Relaxed structures: Cs2NaNF6

In Cs2NaNF6, every Cs atom was replaced by K or Rb. Each began in the structure of Cs2NaNF6, and the atoms and the lattice relaxed within its symmetry.

Cs2NaNF6 (Fm-3m), unstable to distortion according to a learned potential, relaxed in PBEsol (GPAW):
{"group": "Fm-3m", "cell": {"a": 8.455}, "sites": [["Cs", "8c", 0.25, 0.25, 0.25], ["F", "24e", 0, 0, 0.2165], ["N", "4a", 0, 0, 0], ["Na", "4b", 0, 0, 0.5]]}

Cs2NaNF6 (Fm-3m), unstable to distortion according to a learned potential, relaxed in LDA (Quantum ESPRESSO):
{"group": "Fm-3m", "cell": {"a": 8.329}, "sites": [["Cs", "8c", 0.25, 0.25, 0.25], ["F", "24e", 0, 0, 0.2175], ["N", "4a", 0, 0, 0], ["Na", "4b", 0, 0, 0.5]]}

Cs2NaNF6 (Fm-3m), unstable to distortion according to a learned potential, relaxed in r2SCAN+D3(BJ) (our DFT code):
{"group": "Fm-3m", "cell": {"a": 8.521}, "sites": [["Cs", "8c", 0.25, 0.25, 0.25], ["F", "24e", 0, 0, 0.2157], ["N", "4a", 0, 0, 0], ["Na", "4b", 0, 0, 0.5]]}

K2NaNF6 (Fm-3m), unstable to distortion according to a learned potential, relaxed in PBEsol (GPAW):
{"group": "Fm-3m", "cell": {"a": 7.992}, "sites": [["F", "24e", 0, 0, 0.2252], ["K", "8c", 0.25, 0.25, 0.25], ["N", "4a", 0, 0, 0], ["Na", "4b", 0, 0, 0.5]]}

K2NaNF6 (Fm-3m), unstable to distortion according to a learned potential, relaxed in r2SCAN (our DFT code):
{"group": "Fm-3m", "cell": {"a": 8.037}, "sites": [["F", "24e", 0, 0, 0.2251], ["K", "8c", 0.25, 0.25, 0.25], ["N", "4a", 0, 0, 0], ["Na", "4b", 0, 0, 0.5]]}

K2NaNF6 (Fm-3m), unstable to distortion according to a learned potential, relaxed in LDA (Quantum ESPRESSO):
{"group": "Fm-3m", "cell": {"a": 7.87}, "sites": [["F", "24e", 0, 0, 0.2263], ["K", "8c", 0.25, 0.25, 0.25], ["N", "4a", 0, 0, 0], ["Na", "4b", 0, 0, 0.5]]}

K2NaNF6 (Fm-3m), unstable to distortion according to a learned potential, relaxed in r2SCAN+D3(BJ) (our DFT code):
{"group": "Fm-3m", "cell": {"a": 8.0}, "sites": [["F", "24e", 0, 0, 0.2256], ["K", "8c", 0.25, 0.25, 0.25], ["N", "4a", 0, 0, 0], ["Na", "4b", 0, 0, 0.5]]}

Rb2NaNF6 (Fm-3m), unstable to distortion according to a learned potential, relaxed in PBEsol (GPAW):
{"group": "Fm-3m", "cell": {"a": 8.167}, "sites": [["F", "24e", 0, 0, 0.2222], ["N", "4a", 0, 0, 0], ["Na", "4b", 0, 0, 0.5], ["Rb", "8c", 0.25, 0.25, 0.25]]}

Rb2NaNF6 (Fm-3m), unstable to distortion according to a learned potential, relaxed in r2SCAN (our DFT code):
{"group": "Fm-3m", "cell": {"a": 8.23}, "sites": [["F", "24e", 0, 0, 0.2217], ["N", "4a", 0, 0, 0], ["Na", "4b", 0, 0, 0.5], ["Rb", "8c", 0.25, 0.25, 0.25]]}

Rb2NaNF6 (Fm-3m), unstable to distortion according to a learned potential, relaxed in LDA (Quantum ESPRESSO):
{"group": "Fm-3m", "cell": {"a": 8.041}, "sites": [["F", "24e", 0, 0, 0.2234], ["N", "4a", 0, 0, 0], ["Na", "4b", 0, 0, 0.5], ["Rb", "8c", 0.25, 0.25, 0.25]]}

Rb2NaNF6 (Fm-3m), unstable to distortion according to a learned potential, relaxed in r2SCAN+D3(BJ) (our DFT code):
{"group": "Fm-3m", "cell": {"a": 8.192}, "sites": [["F", "24e", 0, 0, 0.2223], ["N", "4a", 0, 0, 0], ["Na", "4b", 0, 0, 0.5], ["Rb", "8c", 0.25, 0.25, 0.25]]}

Rb2NaNF6 (Fm-3m), held on the lattice of Cs2NaNF6, relaxed in HSE06 (our DFT code):
{"group": "Fm-3m", "cell": {"a": 8.619}, "sites": [["F", "24e", 0, 0, 0.2117], ["N", "4a", 0, 0, 0], ["Na", "4b", 0, 0, 0.5], ["Rb", "8c", 0.25, 0.25, 0.25]]}

Rb2NaNF6 (Fm-3m), held on the lattice of Cs2NaNF6, relaxed in PBEsol (GPAW):
{"group": "Fm-3m", "cell": {"a": 8.455}, "sites": [["F", "24e", 0, 0, 0.2172], ["N", "4a", 0, 0, 0], ["Na", "4b", 0, 0, 0.5], ["Rb", "8c", 0.25, 0.25, 0.25]]}

Rb2NaNF6 (Fm-3m), held on the lattice of Cs2NaNF6, relaxed in r2SCAN (our DFT code):
{"group": "Fm-3m", "cell": {"a": 8.56}, "sites": [["F", "24e", 0, 0, 0.2158], ["N", "4a", 0, 0, 0], ["Na", "4b", 0, 0, 0.5], ["Rb", "8c", 0.25, 0.25, 0.25]]}

Rb2NaNF6 (Fm-3m), held on the lattice of Cs2NaNF6, relaxed in LDA (Quantum ESPRESSO):
{"group": "Fm-3m", "cell": {"a": 8.327}, "sites": [["F", "24e", 0, 0, 0.2183], ["N", "4a", 0, 0, 0], ["Na", "4b", 0, 0, 0.5], ["Rb", "8c", 0.25, 0.25, 0.25]]}

Rb2NaNF6 (Fm-3m), held on the lattice of Cs2NaNF6, relaxed in r2SCAN+D3(BJ) (our DFT code):
{"group": "Fm-3m", "cell": {"a": 8.521}, "sites": [["F", "24e", 0, 0, 0.2165], ["N", "4a", 0, 0, 0], ["Na", "4b", 0, 0, 0.5], ["Rb", "8c", 0.25, 0.25, 0.25]]}
